Relaxed structures: Zr3IrNi2Zn3

In Zr3IrNi2Zn3, every Ni atom was replaced by Cu, Rh or Au. Each began in the structure of Zr3IrNi2Zn3, and the atoms and the lattice relaxed within its symmetry.

Zr3IrNi2Zn3 (P-62m), relaxed in BEEF-vdW (VASP):
{"group": "P-62m", "cell": {"a": 7.184, "c": 3.302}, "sites": [["Ir", "1a", 0, 0, 0], ["Ni", "2d", "1/3", "2/3", 0.5], ["Zn", "3g", 0, 0.7148, 0.5], ["Zr", "3f", 0, 0.3905, 0]]}

Zr3IrNi2Zn3 (P-62m), relaxed in LDA (VASP):
{"group": "P-62m", "cell": {"a": 6.998, "c": 3.221}, "sites": [["Ir", "1a", 0, 0, 0], ["Ni", "2d", "1/3", "2/3", 0.5], ["Zn", "3g", 0, 0.715, 0.5], ["Zr", "3f", 0, 0.3927, 0]]}

Zr3IrNi2Zn3 (P-62m), relaxed in HSE06 (our DFT code):
{"group": "P-62m", "cell": {"a": 7.097, "c": 3.29}, "sites": [["Ir", "1a", 0, 0, 0], ["Ni", "2d", "1/3", "2/3", 0.5], ["Zn", "3g", 0, 0.718, 0.5], ["Zr", "3f", 0, 0.3933, 0]]}

Zr3IrCu2Zn3 (P-62m), relaxed in PBEsol (our DFT code):
{"group": "P-62m", "cell": {"a": 7.229, "c": 3.149}, "sites": [["Cu", "2d", "1/3", "2/3", 0.5], ["Ir", "1a", 0, 0, 0], ["Zn", "3g", 0, 0.7085, 0.5], ["Zr", "3f", 0, 0.3795, 0]]}

Zr3IrCu2Zn3 (P-62m), relaxed in BEEF-vdW (VASP):
{"group": "P-62m", "cell": {"a": 7.379, "c": 3.201}, "sites": [["Cu", "2d", "1/3", "2/3", 0.5], ["Ir", "1a", 0, 0, 0], ["Zn", "3g", 0, 0.7069, 0.5], ["Zr", "3f", 0, 0.3769, 0]]}

Zr3IrCu2Zn3 (P-62m), relaxed in r2SCAN+rVV10 (our DFT code):
{"group": "P-62m", "cell": {"a": 7.234, "c": 3.185}, "sites": [["Cu", "2d", "1/3", "2/3", 0.5], ["Ir", "1a", 0, 0, 0], ["Zn", "3g", 0, 0.7095, 0.5], ["Zr", "3f", 0, 0.3805, 0]]}

Zr3IrCu2Zn3 (P-62m), relaxed in HSE06 (our DFT code):
{"group": "P-62m", "cell": {"a": 7.311, "c": 3.188}, "sites": [["Cu", "2d", "1/3", "2/3", 0.5], ["Ir", "1a", 0, 0, 0], ["Zn", "3g", 0, 0.7087, 0.5], ["Zr", "3f", 0, 0.3771, 0]]}

Zr3IrRh2Zn3 (P-62m), relaxed in PBEsol (our DFT code):
{"group": "P-62m", "cell": {"a": 7.229, "c": 3.251}, "sites": [["Ir", "1a", 0, 0, 0], ["Rh", "2d", "1/3", "2/3", 0.5], ["Zn", "3g", 0, 0.7226, 0.5], ["Zr", "3f", 0, 0.3896, 0]]}

Zr3IrRh2Zn3 (P-62m), relaxed in BEEF-vdW (VASP):
{"group": "P-62m", "cell": {"a": 7.342, "c": 3.325}, "sites": [["Ir", "1a", 0, 0, 0], ["Rh", "2d", "1/3", "2/3", 0.5], ["Zn", "3g", 0, 0.7226, 0.5], ["Zr", "3f", 0, 0.3893, 0]]}

Zr3IrRh2Zn3 (P-62m), relaxed in r2SCAN+rVV10 (our DFT code):
{"group": "P-62m", "cell": {"a": 7.23, "c": 3.291}, "sites": [["Ir", "1a", 0, 0, 0], ["Rh", "2d", "1/3", "2/3", 0.5], ["Zn", "3g", 0, 0.7248, 0.5], ["Zr", "3f", 0, 0.3916, 0]]}

Zr3IrRh2Zn3 (P-62m), relaxed in HSE06 (our DFT code):
{"group": "P-62m", "cell": {"a": 7.259, "c": 3.297}, "sites": [["Ir", "1a", 0, 0, 0], ["Rh", "2d", "1/3", "2/3", 0.5], ["Zn", "3g", 0, 0.7256, 0.5], ["Zr", "3f", 0, 0.3933, 0]]}

Zr3IrAu2Zn3 (P-62m), relaxed in PBEsol (our DFT code):
{"group": "P-62m", "cell": {"a": 7.498, "c": 3.158}, "sites": [["Au", "2d", "1/3", "2/3", 0.5], ["Ir", "1a", 0, 0, 0], ["Zn", "3g", 0, 0.7141, 0.5], ["Zr", "3f", 0, 0.3665, 0]]}

Zr3IrAu2Zn3 (P-62m), relaxed in BEEF-vdW (VASP):
{"group": "P-62m", "cell": {"a": 7.646, "c": 3.213}, "sites": [["Au", "2d", "1/3", "2/3", 0.5], ["Ir", "1a", 0, 0, 0], ["Zn", "3g", 0, 0.713, 0.5], ["Zr", "3f", 0, 0.3638, 0]]}

Zr3IrAu2Zn3 (P-62m), relaxed in LDA (VASP):
{"group": "P-62m", "cell": {"a": 7.448, "c": 3.133}, "sites": [["Au", "2d", "1/3", "2/3", 0.5], ["Ir", "1a", 0, 0, 0], ["Zn", "3g", 0, 0.7137, 0.5], ["Zr", "3f", 0, 0.3668, 0]]}

Zr3IrAu2Zn3 (P-62m), relaxed in r2SCAN+rVV10 (our DFT code):
{"group": "P-62m", "cell": {"a": 7.489, "c": 3.213}, "sites": [["Au", "2d", "1/3", "2/3", 0.5], ["Ir", "1a", 0, 0, 0], ["Zn", "3g", 0, 0.7158, 0.5], ["Zr", "3f", 0, 0.3677, 0]]}

Zr3IrAu2Zn3 (P-62m), relaxed in HSE06 (our DFT code):
{"group": "P-62m", "cell": {"a": 7.476, "c": 3.281}, "sites": [["Au", "2d", "1/3", "2/3", 0.5], ["Ir", "1a", 0, 0, 0], ["Zn", "3g", 0, 0.718, 0.5], ["Zr", "3f", 0, 0.3692, 0]]}

Zr3IrAu2Zn3 (P-62m), held on the lattice of Zr3IrNi2Zn3, relaxed in r2SCAN (our DFT code):
{"group": "P-62m", "cell": {"a": 7.076, "c": 3.296}, "sites": [["Au", "2d", "1/3", "2/3", 0.5], ["Ir", "1a", 0, 0, 0], ["Zn", "3g", 0, 0.7235, 0.5], ["Zr", "3f", 0, 0.3786, 0]]}

Zr3IrAu2Zn3 (P-62m), held on the lattice of Zr3IrNi2Zn3, relaxed in PBEsol (our DFT code):
{"group": "P-62m", "cell": {"a": 7.056, "c": 3.242}, "sites": [["Au", "2d", "1/3", "2/3", 0.5], ["Ir", "1a", 0, 0, 0], ["Zn", "3g", 0, 0.7212, 0.5], ["Zr", "3f", 0, 0.377, 0]]}

Zr3IrAu2Zn3 (P-62m), held on the lattice of Zr3IrNi2Zn3, relaxed in BEEF-vdW (VASP):
{"group": "P-62m", "cell": {"a": 7.184, "c": 3.302}, "sites": [["Au", "2d", "1/3", "2/3", 0.5], ["Ir", "1a", 0, 0, 0], ["Zn", "3g", 0, 0.7212, 0.5], ["Zr", "3f", 0, 0.3756, 0]]}

Zr3IrAu2Zn3 (P-62m), held on the lattice of Zr3IrNi2Zn3, relaxed in r2SCAN+rVV10 (our DFT code):
{"group": "P-62m", "cell": {"a": 7.061, "c": 3.275}, "sites": [["Au", "2d", "1/3", "2/3", 0.5], ["Ir", "1a", 0, 0, 0], ["Zn", "3g", 0, 0.7228, 0.5], ["Zr", "3f", 0, 0.3784, 0]]}

Zr3IrAu2Zn3 (P-62m), held on the lattice of Zr3IrNi2Zn3, relaxed in HSE06 (our DFT code):
{"group": "P-62m", "cell": {"a": 7.097, "c": 3.29}, "sites": [["Au", "2d", "1/3", "2/3", 0.5], ["Ir", "1a", 0, 0, 0], ["Zn", "3g", 0, 0.7221, 0.5], ["Zr", "3f", 0, 0.3781, 0]]}
